Relaxed structures: Sc2ZrAl6

Films of Sc2ZrAl6 with (10-10) faces were cut to different thicknesses. Each has the bulk's composition, and bare surfaces. Indices refer to the conventional cell of the ordered crystal (P6/mmm). On the hexagonal axes of the simpler crystal in which Sc and Zr aren't told apart, (10-10) is of the type {11-20}. The in-plane lattice was held at the bulk's, and all atoms relaxed.

Sc2ZrAl6 (P6/mmm), relaxed in PBEsol:
{"group": "P6/mmm", "cell": {"a": 7.663, "c": 3.156}, "sites": [["Al", "6k", 0, 0.3333, 0.5], ["Sc", "2c", "1/3", "2/3", 0], ["Zr", "1a", 0, 0, 0]]}

Sc2ZrAl6 (P6/mmm), relaxed in r2SCAN+rVV10:
{"group": "P6/mmm", "cell": {"a": 7.672, "c": 3.181}, "sites": [["Al", "6k", 0, 0.3334, 0.5], ["Sc", "2c", "1/3", "2/3", 0], ["Zr", "1a", 0, 0, 0]]}

The (10-10) surface of Sc2ZrAl6 (P6/mmm), 6.6 Å film, relaxed in r2SCAN:
9
Lattice="7.6812 0 0 0 3.1902 0 0 0 17.4307" pbc="T T F"
Al 2.498 1.595 6.403
Al 5.183 1.595 6.403
Sc 0 0 6.553
Zr 3.841 0 8.715
Al 1.298 1.595 8.715
Al 6.383 1.595 8.715
Sc 0 0 10.878
Al 2.498 1.595 11.028
Al 5.183 1.595 11.028

The (10-10) surface of Sc2ZrAl6 (P6/mmm), 6.6 Å film, relaxed in PBEsol:
9
Lattice="7.6632 0 0 0 3.1563 0 0 0 17.4307" pbc="T T F"
Al 2.491 1.578 6.405
Al 5.172 1.578 6.405
Sc 0 0 6.568
Zr 3.832 0 8.715
Al 1.297 1.578 8.715
Al 6.366 1.578 8.715
Sc 0 0 10.863
Al 2.491 1.578 11.025
Al 5.172 1.578 11.025

The (10-10) surface of Sc2ZrAl6 (P6/mmm), 6.6 Å film, relaxed in r2SCAN+rVV10:
9
Lattice="7.6715 0 0 0 3.1814 0 0 0 17.4307" pbc="T T F"
Al 2.495 1.591 6.403
Al 5.177 1.591 6.403
Sc 0 0 6.554
Zr 3.836 0 8.715
Al 1.297 1.591 8.715
Al 6.375 1.591 8.715
Sc 0 0 10.877
Al 2.495 1.591 11.028
Al 5.177 1.591 11.028

The (10-10) surface of Sc2ZrAl6 (P6/mmm), 13.3 Å film, relaxed in r2SCAN:
18
Lattice="7.6812 0 0 0 3.1902 0 0 0 24.0698" pbc="T T F"
Al 2.514 1.595 6.348
Al 5.167 1.595 6.348
Sc 0 0 6.562
Zr 3.841 0 8.731
Al 1.297 1.595 8.673
Al 6.384 1.595 8.673
Sc 0 0 10.935
Al 2.555 1.595 10.919
Al 5.126 1.595 10.919
Sc 3.841 0 13.135
Al 1.285 1.595 13.151
Al 6.396 1.595 13.151
Zr 0 0 15.339
Al 2.543 1.595 15.397
Al 5.138 1.595 15.397
Sc 3.841 0 17.508
Al 1.326 1.595 17.722
Al 6.355 1.595 17.722

The (10-10) surface of Sc2ZrAl6 (P6/mmm), 13.3 Å film, relaxed in PBEsol:
18
Lattice="7.6632 0 0 0 3.1563 0 0 0 24.0698" pbc="T T F"
Al 2.506 1.578 6.358
Al 5.157 1.578 6.358
Sc 0 0 6.583
Zr 3.832 0 8.739
Al 1.296 1.578 8.681
Al 6.367 1.578 8.681
Sc 0 0 10.939
Al 2.55 1.578 10.92
Al 5.114 1.578 10.92
Sc 3.832 0 13.13
Al 1.282 1.578 13.15
Al 6.381 1.578 13.15
Zr 0 0 15.331
Al 2.536 1.578 15.389
Al 5.128 1.578 15.389
Sc 3.832 0 17.486
Al 1.326 1.578 17.711
Al 6.338 1.578 17.711

The (10-10) surface of Sc2ZrAl6 (P6/mmm), 13.3 Å film, relaxed in r2SCAN+rVV10:
18
Lattice="7.6715 0 0 0 3.1814 0 0 0 24.0698" pbc="T T F"
Al 2.511 1.591 6.352
Al 5.16 1.591 6.352
Sc 0 0 6.566
Zr 3.836 0 8.734
Al 1.296 1.591 8.677
Al 6.376 1.591 8.677
Sc 0 0 10.936
Al 2.552 1.591 10.92
Al 5.12 1.591 10.92
Sc 3.836 0 13.134
Al 1.284 1.591 13.15
Al 6.388 1.591 13.15
Zr 0 0 15.336
Al 2.54 1.591 15.393
Al 5.131 1.591 15.393
Sc 3.836 0 17.503
Al 1.325 1.591 17.718
Al 6.347 1.591 17.718

The (10-10) surface of Sc2ZrAl6 (P6/mmm), 19.9 Å film, relaxed in r2SCAN:
27
Lattice="7.6812 0 0 0 3.1902 0 0 0 30.7089" pbc="T T F"
Al 2.517 1.595 6.33
Al 5.165 1.595 6.33
Sc 0 0 6.555
Zr 3.841 0 8.725
Al 1.299 1.595 8.658
Al 6.382 1.595 8.658
Sc 0 0 10.917
Al 2.555 1.595 10.905
Al 5.126 1.595 10.905
Sc 3.841 0 13.125
Al 1.282 1.595 13.133
Al 6.399 1.595 13.133
Zr 0 0 15.354
Al 2.559 1.595 15.354
Al 5.122 1.595 15.354
Sc 3.841 0 17.584
Al 1.282 1.595 17.576
Al 6.399 1.595 17.576
Sc 0 0 19.792
Al 2.555 1.595 19.804
Al 5.126 1.595 19.804
Zr 3.841 0 21.984
Al 1.299 1.595 22.051
Al 6.382 1.595 22.051
Sc 0 0 24.154
Al 2.517 1.595 24.379
Al 5.165 1.595 24.379

The (10-10) surface of Sc2ZrAl6 (P6/mmm), 19.9 Å film, relaxed in PBEsol:
27
Lattice="7.6632 0 0 0 3.1563 0 0 0 30.7089" pbc="T T F"
Al 2.508 1.578 6.349
Al 5.155 1.578 6.349
Sc 0 0 6.583
Zr 3.832 0 8.741
Al 1.298 1.578 8.674
Al 6.365 1.578 8.674
Sc 0 0 10.93
Al 2.549 1.578 10.915
Al 5.114 1.578 10.915
Sc 3.832 0 13.13
Al 1.278 1.578 13.14
Al 6.385 1.578 13.14
Zr 0 0 15.354
Al 2.552 1.578 15.354
Al 5.111 1.578 15.354
Sc 3.832 0 17.579
Al 1.278 1.578 17.569
Al 6.385 1.578 17.569
Sc 0 0 19.779
Al 2.549 1.578 19.793
Al 5.114 1.578 19.793
Zr 3.832 0 21.968
Al 1.298 1.578 22.035
Al 6.365 1.578 22.035
Sc 0 0 24.126
Al 2.508 1.578 24.36
Al 5.155 1.578 24.36

The (10-10) surface of Sc2ZrAl6 (P6/mmm), 19.9 Å film, relaxed in r2SCAN+rVV10:
27
Lattice="7.6715 0 0 0 3.1814 0 0 0 30.7089" pbc="T T F"
Al 2.513 1.591 6.338
Al 5.158 1.591 6.338
Sc 0 0 6.563
Zr 3.836 0 8.732
Al 1.298 1.591 8.665
Al 6.374 1.591 8.665
Sc 0 0 10.922
Al 2.552 1.591 10.911
Al 5.12 1.591 10.911
Sc 3.836 0 13.128
Al 1.28 1.591 13.135
Al 6.391 1.591 13.135
Zr 0 0 15.354
Al 2.556 1.591 15.354
Al 5.115 1.591 15.354
Sc 3.836 0 17.581
Al 1.28 1.591 17.573
Al 6.391 1.591 17.573
Sc 0 0 19.787
Al 2.552 1.591 19.798
Al 5.12 1.591 19.798
Zr 3.836 0 21.977
Al 1.298 1.591 22.043
Al 6.374 1.591 22.043
Sc 0 0 24.145
Al 2.513 1.591 24.371
Al 5.158 1.591 24.371
